Relaxed structures: AuCu3Sn4

Biaxial strain was applied to AuCu3Sn4 in the (001) plane. Positive strain is tensile. Indices refer to the conventional cell of the ordered crystal (C2/m). On the hexagonal axes of the simpler crystal in which Cu and Au aren't told apart, (001) is of the type {10-11}. The atoms and the rest of the lattice relaxed, so that the only stress is the imposed one.

AuCu3Sn4 (C2/m), -0.75% biaxial strain in the (001) plane, relaxed in PBEsol (Quantum ESPRESSO) (doubtful):
{"group": "C2/m", "cell": {"a": 12.402, "b": 4.162, "c": 7.239, "beta": 124.81}, "sites": [["Au", "2d", 0, 0.5, 0.5], ["Cu", "2a", 0, 0, 0], ["Cu", "4i", 0.2438, 0, 0.2366], ["Sn", "4i", 0.1267, 0.5, 0.967], ["Sn", "4i", 0.1338, 0, 0.4595]]}

AuCu3Sn4 (C2/m), -1.5% biaxial strain in the (001) plane, relaxed in PBEsol (Quantum ESPRESSO) (doubtful):
{"group": "C2/m", "cell": {"a": 12.309, "b": 4.131, "c": 7.258, "beta": 124.5}, "sites": [["Au", "2d", 0, 0.5, 0.5], ["Cu", "2a", 0, 0, 0], ["Cu", "4i", 0.2438, 0, 0.2362], ["Sn", "4i", 0.1265, 0.5, 0.9654], ["Sn", "4i", 0.134, 0, 0.4584]]}

AuCu3Sn4 (C2/m), -2.25% biaxial strain in the (001) plane, relaxed in PBEsol (Quantum ESPRESSO) (doubtful):
{"group": "C2/m", "cell": {"a": 12.213, "b": 4.099, "c": 7.284, "beta": 124.22}, "sites": [["Au", "2d", 0, 0.5, 0.5], ["Cu", "2a", 0, 0, 0], ["Cu", "4i", 0.2438, 0, 0.2358], ["Sn", "4i", 0.1263, 0.5, 0.9636], ["Sn", "4i", 0.1341, 0, 0.4568]]}

AuCu3Sn4 (C2/m), -2.25% biaxial strain in the (001) plane, other dimensions held, relaxed in PBEsol (Quantum ESPRESSO) (doubtful):
{"group": "C2/m", "cell": {"a": 12.215, "b": 4.099, "c": 7.165, "beta": 124.52}, "sites": [["Au", "2d", 0, 0.5, 0.5], ["Cu", "2a", 0, 0, 0], ["Cu", "4i", 0.2439, 0, 0.2361], ["Sn", "4i", 0.1266, 0.5, 0.9663], ["Sn", "4i", 0.1344, 0, 0.4594]]}
